Relaxed structures: MoSeO4

In MoSeO4 at 7.5 GPa, every Mo atom was replaced by Ti, Ge, Zr or Hf. Each began in the structure of MoSeO4, and the atoms and the lattice relaxed at 7.5 GPa within its symmetry.

TiSeO4 (P2/m), at 7.5 GPa, relaxed in PBEsol (GPAW):
{"group": "P2/m", "cell": {"a": 4.588, "b": 3.0, "c": 4.597, "beta": 90.47}, "sites": [["O", "2m", 0.3057, 0, 0.308], ["O", "2n", 0.2039, 0.5, 0.7985], ["Se", "1a", 0, 0, 0], ["Ti", "1h", 0.5, 0.5, 0.5]]}

GeSeO4 (P2/m), at 7.5 GPa, relaxed in PBEsol (GPAW):
{"group": "P2/m", "cell": {"a": 4.541, "b": 2.968, "c": 4.574, "beta": 90.18}, "sites": [["Ge", "1h", 0.5, 0.5, 0.5], ["O", "2m", 0.3097, 0, 0.681], ["O", "2n", 0.2119, 0.5, 0.2015], ["Se", "1a", 0, 0, 0]]}

ZrSeO4 (P2/m), at 7.5 GPa, relaxed in PBEsol (GPAW):
{"group": "P2/m", "cell": {"a": 4.698, "b": 3.164, "c": 4.722, "beta": 91.0}, "sites": [["O", "2m", 0.2955, 0, 0.3031], ["O", "2n", 0.1964, 0.5, 0.8113], ["Se", "1a", 0, 0, 0], ["Zr", "1h", 0.5, 0.5, 0.5]]}

HfSeO4 (P2/m), at 7.5 GPa, relaxed in PBEsol (GPAW):
{"group": "P2/m", "cell": {"a": 4.696, "b": 3.158, "c": 4.721, "beta": 90.84}, "sites": [["Hf", "1h", 0.5, 0.5, 0.5], ["O", "2m", 0.2957, 0, 0.3034], ["O", "2n", 0.1966, 0.5, 0.8113], ["Se", "1a", 0, 0, 0]]}
